Orthorhombic La2LuSn2 from first principles

This crystal was built from La2ScSn2 (Immm) by replacing Sc by Lu.

Method
Structure relaxed by r2SCAN in our DFT code. Relaxed separately: the hybrid HSE06 (our DFT code), PBEsol (our DFT code) and the machine-learned potential SevenNet-l3i5.

Computing times, on virtual CPUs of a shared AMD EPYC server
Method | k-points | One run
r2SCAN (our DFT code) | 9×9×9 | 2.2 min on 1 CPU
PBEsol (our DFT code) | 9×9×9 | 71 s on 1 CPU
OFR2 (VASP) | 9×9×9 | not given
r2SCAN+D3(BJ)-ATM (our DFT code) | 9×9×9 | 65 s on 1 CPU
HSE06 (our DFT code) | 7×7×7 | 56 s on 6 CPUs
SevenNet-l3i5 | n/a | under 1 s on 1 CPU
One run is the wall time to compute the 5-atom cell from scratch, at fixed geometry with those k-points, plus any analysis of its bands, orbitals and charges, which differs between methods.

HSE06 tends to make a metal's bands too wide and its moments too large, so a GGA is often nearer to measurement. The density of states is a broadened average over interpolated bands, and can be 20% or more from the value at the Fermi level itself.

Structure
The crystal is orthorhombic (Immm). Its primitive cell in POSCAR format:
La2LuSn2
1.0
-2.3644 3.3699 4.9827
2.3644 -3.3699 4.9827
2.3644 3.3699 -4.9827
Lu Sn La
1 2 2
Direct
0 0.5 0.5
0.2796 0 0.2796
0.7204 0 0.7204
0.2983 0.2983 0
0.7017 0.7017 0

Stability
At 0 K, PBEsol finds no imaginary vibration at the zone centre.

Properties
Formation energy (eV/atom): r2SCAN gives −0.776, HSE06 gives −0.811, PBEsol gives −0.701, SevenNet-l3i5 gives −0.708
Volume per atom (Å³): r2SCAN gives 31.76, HSE06 gives 31.74, PBEsol gives 30.32, SevenNet-l3i5 gives 32.13
Bulk modulus (GPa): r2SCAN gives 57, HSE06 gives 58, PBEsol gives 58, SevenNet-l3i5 gives 51
Density of states at E_F (states/eV per atom): r2SCAN gives 0.81, HSE06 gives 0.61, PBEsol gives 0.93
Shear modulus (GPa): r2SCAN gives 36, HSE06 gives 39, PBEsol gives 33, SevenNet-l3i5 gives 21
Debye temperature from elasticity (K): r2SCAN gives 234, HSE06 gives 243, PBEsol gives 222, SevenNet-l3i5 gives 182
Highest phonon at Γ (cm⁻¹): PBEsol gives 163, SevenNet-l3i5 gives 135

It has no band gap in r2SCAN. It has none in HSE06 either. PBEsol in the program GPAW has no result, as it didn't converge within the allowed steps.